CuInI3Br (Cm)

This crystal was modelled from CuGaBr4 (C2/m; itself made from CdCl2 by substitution) by replacing 75% of the Br by I in an ordered pattern, then replacing Ga by In.

Method
PBE+D3(BJ): plane-wave DFT (GPAW), gave the structure
r2SCAN: meta-GGA DFT (VASP), at the PBE+D3(BJ) geometry

Computing times, on virtual CPUs of a shared server
Method | k-points | One run
PBE+D3(BJ) (GPAW) | 6×6×4 | 2.8 min on 2 CPUs
r2SCAN (VASP) | 6×6×4 | not given
One run is the wall time to compute the 6-atom cell from scratch, at fixed geometry with those k-points, plus any analysis of its bands, orbitals and charges, which differs between methods.

A machine-learned potential finds that this structure, once disturbed, distorts and gains at least 20 meV per atom. Spin-orbit coupling is left out of the properties listed below, though the crystal holds I. The formation energy's elemental references include the Br2 molecule and the I2 molecule.

Structure
The crystal is monoclinic (Cm). Its primitive cell in POSCAR format:
CuInI3Br
1.0
-2.0234 -1.2229 6.5509
2.0234 -1.2229 6.5509
0 7.1405 0.1331
Cu In Br I
1 1 1 3
Direct
0.0214 0.0214 0.0304
0.4876 0.4876 0.4974
0.8694 0.8694 0.6096
0.6139 0.6139 0.8671
0.3777 0.3777 0.118
0.13 0.13 0.3775

In has 2 Br at 2.76 and 4 I at 2.86 to 2.99 Å; Cu has 5 I at 2.66 to 2.92 Å.

Properties
Method | Band gap (eV) | Formation energy (eV/atom) | Volume per atom (Å³)
PBE+D3(BJ) | 0.18 | −0.657 | 31.66
r2SCAN | 0.36 | n/a | n/a